Relaxed structures: SnO2

A uniaxial stress strained SnO2 along [001]. Positive strain is tensile. The atoms and the rest of the lattice relaxed, so that the only stress is the imposed one.

SnO2 (I41/amd), +1% uniaxial strain along [001], relaxed in LDA (VASP):
{"group": "I4_1/amd", "origin": 2, "cell": {"a": 3.966, "c": 10.311}, "sites": [["O", "8e", 0, 0.25, 0.0768], ["Sn", "4a", 0, 0.25, 0.875]]}

SnO2 (I41/amd), +2% uniaxial strain along [001], relaxed in LDA (VASP):
{"group": "I4_1/amd", "origin": 2, "cell": {"a": 3.954, "c": 10.414}, "sites": [["O", "8e", 0, 0.25, 0.1742], ["Sn", "4b", 0, 0.25, 0.375]]}

SnO2 (I41/amd), +3% uniaxial strain along [001], relaxed in LDA (VASP):
{"group": "I4_1/amd", "origin": 2, "cell": {"a": 3.942, "c": 10.516}, "sites": [["O", "8e", 0, 0.25, 0.0748], ["Sn", "4a", 0, 0.25, 0.875]]}

SnO2 (I41/amd), +3% uniaxial strain along [001], other dimensions held, relaxed in LDA (VASP):
{"group": "I4_1/amd", "origin": 2, "cell": {"a": 3.979, "c": 10.516}, "sites": [["O", "8e", 0, 0.25, 0.1752], ["Sn", "4b", 0, 0.25, 0.375]]}
